Relaxed structures: BN

Shear strain was applied to BN between [1-100] and [11-20]. The strain is the decrease of the right angle between them, in hundredths of a radian. Only the atoms relaxed in the strained cells.

BN (P63/mmc), +1.12% shear strain between [1-100] and [11-20], relaxed in rev-vdW-DF2 (VASP):
{"group": "P2_1/m", "cell": {"a": 2.498, "b": 6.548, "c": 2.51, "beta": 119.52}, "sites": [["B", "2e", 0, 0.25, 0.0022], ["N", "2e", 0.3334, 0.25, 0.6676]]}

BN (P63/mmc), +2.25% shear strain between [1-100] and [11-20], relaxed in rev-vdW-DF2 (VASP):
{"group": "P2_1/m", "cell": {"a": 2.486, "b": 6.548, "c": 2.51, "beta": 119.03}, "sites": [["B", "2e", 0.0001, 0.75, 0.9957], ["N", "2e", 0.3334, 0.25, 0.6684]]}

BN (P63/mmc), +3.38% shear strain between [1-100] and [11-20], relaxed in rev-vdW-DF2 (VASP):
{"group": "P2_1/m", "cell": {"a": 2.473, "b": 6.548, "c": 2.51, "beta": 118.54}, "sites": [["B", "2e", 0.0006, 0.75, 0.9911], ["N", "2e", 0.333, 0.25, 0.6718]]}
